Computed properties of La2Sc3P4As (Imm2)

This crystal was modelled from La5P4As (Immm) by replacing 60% of the La by Sc in an ordered pattern.

How was it computed?
Our DFT code relaxed the cell in r2SCAN, with our DFT code's soft PAW datasets, plane waves to 500 eV, Gaussian smearing of 0.1 eV. A copy was also relaxed with PBEsol (our DFT code) and the machine-learned potential SevenNet-l3i5.

Computing times, on virtual CPUs of a shared AMD EPYC server
Method | k-points | One run
r2SCAN (our DFT code) | 8×8×8 | 3.2 min on 1 CPU
PBEsol (our DFT code) | 8×8×8 | 93 s on 1 CPU
MS0 (VASP) | 8×8×8 | not given
r2SCAN+D3(BJ)-ATM (our DFT code) | 8×8×8 | 1.8 min on 1 CPU
HSE06 (our DFT code) | 8×8×8 | 64 s on 16 CPUs
SevenNet-l3i5 | n/a | under 1 s on 1 CPU
One run is the wall time to compute the 10-atom cell from scratch, at fixed geometry with those k-points, plus any analysis of its bands, orbitals and charges, which differs between methods.

The formation energy's elemental references include orthorhombic P. The density of states is a broadened average over interpolated bands, and can be 20% or more from the value at the Fermi level itself.

Where are the atoms?
The crystal is orthorhombic (Imm2). Its primitive cell in fractional coordinates:
a, b, c = 3.999, 5.736, 10.592 Å; α, β, γ = 105.71°, 100.88°, 90°
P 0.3981 0.8981 0.7962
P 0.587 0.087 0.1741
P 0.2032 0.7032 0.4063
P 0.7989 0.2989 0.5977
As 0.0135 0.5135 0.027
Sc 0.9972 0.9972 0.9944
Sc 0.8001 0.8001 0.6002
Sc 0.6057 0.6057 0.2113
La 0.1935 0.1935 0.3871
La 0.4029 0.4029 0.8058

What does the calculation predict?
Method | Formation energy (eV/atom) | Volume per atom (Å³) | Bulk modulus (GPa) | Density of states within 0.4 eV of E_F (states/eV per atom)
r2SCAN | −1.611 | 22.94 | n/a | 0.12
PBEsol | −1.415 | 21.97 | 86 | 0.19
SevenNet-l3i5 | −1.433 | 22.57 | 81 | n/a

It has no band gap in r2SCAN, and the states at the Fermi level are mainly P p and Sc d. It has none in HSE06 either.

What is known of its stability?
At 0 K, r2SCAN finds no imaginary vibration at the zone centre. Its r2SCAN energy of mixing from La5P4As and Sc5P4As in the Immm structure is +135 meV/atom.